Computed properties of GeZn2O3 (P3m1)

GeZn2O3 was derived from CdZn2O3 (P3m1; itself made from ZnO by substitution) by replacing Cd by Ge.

We optimised the atoms and lattice with plane-wave PBEsol, keeping the symmetry. We then ran the hybrid HSE06 on the result.

Computing times, on virtual CPUs of a shared Intel Xeon (Granite Rapids) server
Method | k-points | One run
PBEsol | 8×8×2 | 52 s on 1 CPU
r2SCAN | 8×8×2 | 46 s on 1 CPU
HSE06 | 5×5×1 | 83 s on 1 CPU
One run is the wall time to compute the 12-atom cell from scratch, at fixed geometry with those k-points, plus any analysis of its bands, orbitals and charges, which differs between methods.

A machine-learned potential finds that this structure, once disturbed, distorts and gains at least 86 meV per atom. The HSE06 k-mesh misses a band edge, which was reached by a step of 0.45 eV along the PBEsol bands.

{"space_group": "P3m1 (No. 156)", "abc_angstrom": [3.248, 3.248, 17.19], "angles": [90, 90, 120], "sites": [["O", "1b", 0.3333, 0.6667, 0.6961], ["O", "1a", 0, 0, 0.8998], ["O", "1b", 0.3333, 0.6667, 0.345], ["O", "1a", 0, 0, 0.548], ["O", "1b", 0.3333, 0.6667, 0.0488], ["O", "1a", 0, 0, 0.1972], ["Zn", "1a", 0, 0, 0.0199], ["Zn", "1a", 0, 0, 0.6676], ["Zn", "1b", 0.3333, 0.6667, 0.1684], ["Zn", "1a", 0, 0, 0.3162], ["Ge", "1b", 0.3333, 0.6667, 0.8419], ["Ge", "1b", 0.3333, 0.6667, 0.4904]]}

At 0 K, PBEsol finds it unstable, with imaginary vibration at the zone centre (down to 49i cm⁻¹).

Method | Band gap (eV) | Formation energy (eV/atom) | Volume per atom (Å³) | Harmonic-mean electron mass (m_e)
PBEsol | 0.42 | −1.176 | 13.08 | 0.802
HSE06 | 1.08 | n/a | n/a | n/a

In PBEsol the gap is indirect; the valence edge is mainly O p and Ge s; the conduction edge is mainly Ge p and O p.